Relaxed structures: Nb

Hydrostatic pressure was applied to Nb. The atoms and the lattice relaxed at each pressure.

Nb (Im-3m), at 5 GPa, relaxed in PBEsol (VASP):
{"group": "Im-3m", "cell": {"a": 3.243}, "sites": [["Nb", "2a", 0, 0, 0]]}

Nb (Im-3m), at 5 GPa, relaxed in PBE (GPAW):
{"group": "Im-3m", "cell": {"a": 3.276}, "sites": [["Nb", "2a", 0, 0, 0]]}

Nb (Im-3m), at 5 GPa, relaxed in r2SCAN (VASP):
{"group": "Im-3m", "cell": {"a": 3.272}, "sites": [["Nb", "2a", 0, 0, 0]]}

Nb (Im-3m), at 10 GPa, relaxed in PBEsol (VASP):
{"group": "Im-3m", "cell": {"a": 3.217}, "sites": [["Nb", "2a", 0, 0, 0]]}

Nb (Im-3m), at 10 GPa, relaxed in PBE (GPAW):
{"group": "Im-3m", "cell": {"a": 3.248}, "sites": [["Nb", "2a", 0, 0, 0]]}

Nb (Im-3m), at 10 GPa, relaxed in r2SCAN (VASP):
{"group": "Im-3m", "cell": {"a": 3.246}, "sites": [["Nb", "2a", 0, 0, 0]]}

Nb (Im-3m), at 15 GPa, relaxed in PBEsol (VASP):
{"group": "Im-3m", "cell": {"a": 3.194}, "sites": [["Nb", "2a", 0, 0, 0]]}

Nb (Im-3m), at 15 GPa, relaxed in PBE (GPAW):
{"group": "Im-3m", "cell": {"a": 3.223}, "sites": [["Nb", "2a", 0, 0, 0]]}

Nb (Im-3m), at 15 GPa, relaxed in r2SCAN (VASP):
{"group": "Im-3m", "cell": {"a": 3.222}, "sites": [["Nb", "2a", 0, 0, 0]]}
